Relaxed structures: LaAlH6

One point defect at a time was put into LaAlH6: Al vacancy; La vacancy. The perfect cell has 64 atoms. Its lattice was held, and the atoms relaxed.

LaAlH6 (R-3m), relaxed in PBEsol (GPAW):
{"group": "R-3m", "cell": {"a": 6.427, "c": 6.246}, "sites": [["Al", "3a", 0, 0, 0], ["H", "18h", 0.0948, 0.5474, 0.8456], ["La", "3b", 0, 0, 0.5]]}

A neutral La vacancy in LaAlH6 (R-3m), 64-atom cell, spin-polarized, relaxed in PBEsol (GPAW):
{"group": "R-3m", "cell": {"a": 12.853, "c": 12.493}, "sites": [["Al", "6c", 0, 0, 0.2451], ["Al", "18h", 0.0043, 0.5022, 0.7479], ["H", "18h", 0.0589, 0.1179, 0.3415], ["H", "18h", 0.0634, 0.1267, 0.8307], ["H", "18h", 0.1055, 0.211, 0.9902], ["H", "18h", 0.1081, 0.2162, 0.4963], ["H", "36i", 0.0469, 0.2729, 0.6725], ["H", "36i", 0.0472, 0.2729, 0.1722], ["La", "3b", 0, 0, 0.5], ["La", "9d", 0, 0.5, 0.5], ["La", "9e", 0, 0.5, 0]]}
